Relaxed structures: PbSnO3

Biaxial strain was applied to PbSnO3 in the (001) plane. Positive strain is tensile. The atoms and the rest of the lattice relaxed, so that the only stress is the imposed one.

PbSnO3 (I4/m), -1% biaxial strain in the (001) plane, relaxed in PBEsol (VASP):
{"group": "I4/m", "cell": {"a": 13.063, "c": 3.937}, "sites": [["O", "8h", 0.011, 0.602, 0.5], ["O", "8h", 0.0616, 0.2455, 0], ["O", "8h", 0.1692, 0.7216, 0], ["Pb", "8h", 0.1435, 0.1785, 0.5], ["Sn", "8h", 0.0401, 0.6445, 0]]}

PbSnO3 (I4/m), -2% biaxial strain in the (001) plane, relaxed in PBEsol (VASP):
{"group": "I4/m", "cell": {"a": 12.931, "c": 3.964}, "sites": [["O", "8h", 0.0132, 0.6019, 0.5], ["O", "8h", 0.0617, 0.2424, 0], ["O", "8h", 0.1696, 0.7211, 0], ["Pb", "8h", 0.1443, 0.1758, 0.5], ["Sn", "8h", 0.0385, 0.6446, 0]]}

PbSnO3 (I4/m), -3% biaxial strain in the (001) plane, relaxed in PBEsol (VASP):
{"group": "I4/m", "cell": {"a": 12.799, "c": 3.99}, "sites": [["O", "8h", 0.0158, 0.6017, 0.5], ["O", "8h", 0.0614, 0.2385, 0], ["O", "8h", 0.1699, 0.72, 0], ["Pb", "8h", 0.1453, 0.1729, 0.5], ["Sn", "8h", 0.0364, 0.6448, 0]]}

PbSnO3 (I4/m), -3% biaxial strain in the (001) plane, other dimensions held, relaxed in PBEsol (VASP):
{"group": "I4/m", "cell": {"a": 12.799, "c": 3.909}, "sites": [["O", "8h", 0.0144, 0.602, 0.5], ["O", "8h", 0.0584, 0.236, 0], ["O", "8h", 0.1725, 0.7199, 0], ["Pb", "8h", 0.1445, 0.1701, 0.5], ["Sn", "8h", 0.0386, 0.6465, 0]]}
